Relaxed structures: NaAlO2

In NaAlO2, every O atom was replaced by S, Se or Te. Each began in the structure of NaAlO2, and the atoms and the lattice relaxed within its symmetry.

NaAlO2 (R-3m), relaxed in MS-B86bl (VASP):
{"group": "R-3m", "cell": {"a": 2.895, "c": 16.099}, "sites": [["Al", "3b", 0, 0, 0.5], ["Na", "3a", 0, 0, 0], ["O", "6c", 0, 0, 0.2294]]}

NaAlO2 (R-3m), relaxed in r2SCAN+D3(BJ) (VASP):
{"group": "R-3m", "cell": {"a": 2.852, "c": 15.715}, "sites": [["Al", "3b", 0, 0, 0.5], ["Na", "3a", 0, 0, 0], ["O", "6c", 0, 0, 0.2302]]}

NaAlO2 (R-3m), relaxed in PBEsol+D3 (SIESTA):
{"group": "R-3m", "cell": {"a": 2.86, "c": 15.77}, "sites": [["Al", "3b", 0, 0, 0.5], ["Na", "3a", 0, 0, 0], ["O", "6c", 0, 0, 0.2307]]}

NaAlS2 (R-3m), relaxed in MS-B86bl (VASP):
{"group": "R-3m", "cell": {"a": 3.579, "c": 19.92}, "sites": [["Al", "3b", 0, 0, 0.5], ["Na", "3a", 0, 0, 0], ["S", "6c", 0, 0, 0.233]]}

NaAlS2 (R-3m), relaxed in r2SCAN+D3(BJ) (VASP):
{"group": "R-3m", "cell": {"a": 3.529, "c": 19.393}, "sites": [["Al", "3b", 0, 0, 0.5], ["Na", "3a", 0, 0, 0], ["S", "6c", 0, 0, 0.2346]]}

NaAlSe2 (R-3m), relaxed in PBEsol (Quantum ESPRESSO):
{"group": "R-3m", "cell": {"a": 3.726, "c": 20.658}, "sites": [["Al", "3b", 0, 0, 0.5], ["Na", "3a", 0, 0, 0], ["Se", "6c", 0, 0, 0.2347]]}

NaAlSe2 (R-3m), relaxed in MS-B86bl (VASP):
{"group": "R-3m", "cell": {"a": 3.772, "c": 20.999}, "sites": [["Al", "3b", 0, 0, 0.5], ["Na", "3a", 0, 0, 0], ["Se", "6c", 0, 0, 0.2336]]}

NaAlSe2 (R-3m), relaxed in r2SCAN+D3(BJ) (VASP):
{"group": "R-3m", "cell": {"a": 3.725, "c": 20.383}, "sites": [["Al", "3b", 0, 0, 0.5], ["Na", "3a", 0, 0, 0], ["Se", "6c", 0, 0, 0.2356]]}

NaAlSe2 (R-3m), relaxed in PBEsol+D3 (SIESTA):
{"group": "R-3m", "cell": {"a": 3.725, "c": 20.324}, "sites": [["Al", "3b", 0, 0, 0.5], ["Na", "3a", 0, 0, 0], ["Se", "6c", 0, 0, 0.2359]]}

NaAlTe2 (R-3m), relaxed in PBEsol (Quantum ESPRESSO):
{"group": "R-3m", "cell": {"a": 4.046, "c": 22.526}, "sites": [["Al", "3b", 0, 0, 0.5], ["Na", "3a", 0, 0, 0], ["Te", "6c", 0, 0, 0.2353]]}

NaAlTe2 (R-3m), relaxed in MS-B86bl (VASP):
{"group": "R-3m", "cell": {"a": 4.096, "c": 22.876}, "sites": [["Al", "3b", 0, 0, 0.5], ["Na", "3a", 0, 0, 0], ["Te", "6c", 0, 0, 0.2339]]}

NaAlTe2 (R-3m), relaxed in r2SCAN+D3(BJ) (VASP):
{"group": "R-3m", "cell": {"a": 4.057, "c": 22.232}, "sites": [["Al", "3b", 0, 0, 0.5], ["Na", "3a", 0, 0, 0], ["Te", "6c", 0, 0, 0.2363]]}
